Mg3Sn3S2Te4 (P4mm)

This crystal was built from Pb3Cd3S2Te4 (P4mm; itself made from PbCdTe2 by substitution) by replacing Cd by Sn, then replacing Pb by Mg.

VASP relaxed the cell in PBEsol, with PBE PAW potentials (Mg, S, Sn_d, Te), a 450 eV cutoff, Gaussian smearing of 0.1 eV. A copy was also relaxed with the machine-learned potential MACE-MPA-0 and r2SCAN (VASP).

Computing times, on virtual CPUs of a shared Intel Xeon server
Method | k-points | One run
PBEsol (VASP) | 8×8×2 | 4.2 min on 1 CPU
r2SCAN (VASP) | 8×8×2 | 4 min on 2 CPUs
TASK (VASP) | 8×8×2 | 25 min on 1 CPU
HSE06 (VASP) | 4×4×1 | 3.4 min on 8 CPUs
HSEsol (VASP) | 4×4×1 | 4 min on 8 CPUs
MACE-MPA-0 | n/a | under 1 s on 1 CPU
One run is the wall time to compute the 12-atom cell from scratch, at fixed geometry with those k-points, plus any analysis of its bands, orbitals and charges, which differs between methods.

A machine-learned potential finds that this structure, once disturbed, distorts and gains at least 21 meV per atom. The formation energy's elemental references include the S8 molecule.

The crystal is tetragonal, P4mm (No. 99), with a = 4.221 Å, c = 17.759 Å. Its sites are S 1a (0, 0, 0.8282), 1b (1/2, 1/2, 0.6774); Sn 1a (0, 0, 0.9834), 1a (0, 0, 0.3328), 1a (0, 0, 0.6793); Te 1a (0, 0, 0.1576), 1b (1/2, 1/2, 0.9848), 1a (0, 0, 0.5047), 1b (1/2, 1/2, 0.3360); Mg 1b (1/2, 1/2, 0.1678), 1b (1/2, 1/2, 0.5270), 1b (1/2, 1/2, 0.8209).

Property | PBEsol | MACE-MPA-0 | r2SCAN
Formation energy (eV/atom) | −0.595 | −0.594 | −0.647
Volume per atom (Å³) | 26.36 | 27.78 | 27.31

It has no band gap in PBEsol.

At 0 K, MACE-MPA-0 finds it unstable, with imaginary vibration at the zone centre (down to 156i cm⁻¹).